Relaxed structures: In5GaP2As4

In In5GaP2As4, every Ga atom was replaced by B or Al. Each began in the structure of In5GaP2As4, and the atoms and the lattice relaxed within its symmetry.

In5BP2As4 (P4mm), unstable to distortion according to a learned potential, relaxed in PBEsol (VASP):
{"group": "P4mm", "cell": {"a": 3.873, "c": 16.835}, "sites": [["As", "1a", 0, 0, 0.0202], ["As", "1b", 0.5, 0.5, 0.2172], ["As", "1b", 0.5, 0.5, 0.4574], ["As", "1b", 0.5, 0.5, 0.8318], ["B", "1b", 0.5, 0.5, 0.3372], ["In", "1a", 0, 0, 0.1787], ["In", "1a", 0, 0, 0.4946], ["In", "1a", 0, 0, 0.8193], ["In", "1b", 0.5, 0.5, 0.6624], ["In", "1b", 0.5, 0.5, 0.9953], ["P", "1a", 0, 0, 0.3362], ["P", "1a", 0, 0, 0.6497]]}
